Crystal record: Cr2HfGe2 (P2/c)

The starting structure is that of Fe2HfSi2 (Pbcm), with Fe replaced by Cr, and Si replaced by Ge.

Method
VASP relaxed the atoms and the lattice in PBE, with PBE PAW potentials (Cr_pv, Ge_d, Hf_pv), a 520 eV cutoff, Gaussian smearing of 0.1 eV and 4×4×5 k-points along the computed cell's own vectors. The spins are collinear and spin–orbit coupling is left out, so no moment has an orbital part. An atom's moment is the part within a sphere round it, so the atoms' moments needn't add up to the cell's. In a test, such moments on V to Ni lay typically 0.2 to 0.4 μB from measured ordered moments. In a test, a search of spin orders like the one below ended with antiparallel spins for three in four known antiferromagnets, and with parallel ones for seven in eight ferromagnets.

Computing times, on virtual CPUs of a shared Intel Xeon server
Method | k-points | Work | Runs | Total CPU time
PBE (VASP) | 4×4×5 | 1 cell of 20 atoms, relaxed | 9 | 15 h
A total includes any relaxation, mostly from another method's geometry, and further runs for band edges, spin states, other properties or references, whose cells and meshes can differ.

The relaxed crystal lies within 0.1 Å of the higher symmetry Pbcm. In a test of crystals so near a higher symmetry, about one in twenty had stopped over 1 meV per atom short of its minimum. The PBE formation energy is against the pure elements, each relaxed by the same method, and has no fitted corrections. In a test on known compounds, such values lay typically 0.05 eV per atom from measured enthalpies, and over 0.18 in one case of ten. It doesn't show whether the crystal is stable against other compounds.

Results
Property | Method and value
Net spin moment of the 20-atom cell | PBE gives 0.01 μB
Formation energy | PBE gives −0.208 eV/atom
Volume | PBE gives 15.24 Å³ per atom

In PBE the state given has antiparallel spins that cancel, and no gap or one of under 0.1 eV. Its spins started with sizes of 3 μB on Cr. The crystal was first relaxed from a start with parallel spins, and two other patterns of signs were then tried at that geometry. The lower lay 19 meV per atom of Cr below the first state, so it was relaxed in its turn and is the one given. The first had parallel spins, with a net moment of 5.12 μB for this cell. An order that wasn't tried may lie lower. The relaxation kept the symmetry of the atoms and their starting spins. Any distortions of under 0.02 Å were then averaged out. The crystal started in the space group Pbcm and ended in P2/c. That change may belong to this one state at 0 K, and need not be seen in a sample.

Structure
The crystal is monoclinic (P2/c). Its 20-atom cell in POSCAR format:
Cr2HfGe2
1.0
7.8107 0 0
0 7.5095 0.0047
0 0.0033 5.1958
Cr Ge Hf
8 8 4
Direct
0.8795 0.505 0.7512
0.1205 0.495 0.2488
0.1205 0.005 0.7512
0.8795 0.995 0.2488
0.3622 0.75 0
0.6351 0.25 0.5
0.6378 0.25 0
0.3649 0.75 0.5
0.5785 0.5532 0.7487
0.4215 0.4468 0.2513
0.4215 0.0532 0.7487
0.5785 0.9468 0.2513
0.0335 0.75 0
0.9629 0.25 0.5
0.9665 0.25 0
0.0371 0.75 0.5
0.744 0.8874 0.7461
0.256 0.1126 0.2539
0.256 0.3874 0.7461
0.744 0.6126 0.2539

Spin moments in μB, in the same order of atoms:
PBE: 0.76 −0.76 −0.76 0.76 2.16 1.90 −2.16 −1.90 0.00 0.00 0.00 0.00 −0.02 −0.02 0.02 0.02 −0.03 0.03 0.03 −0.03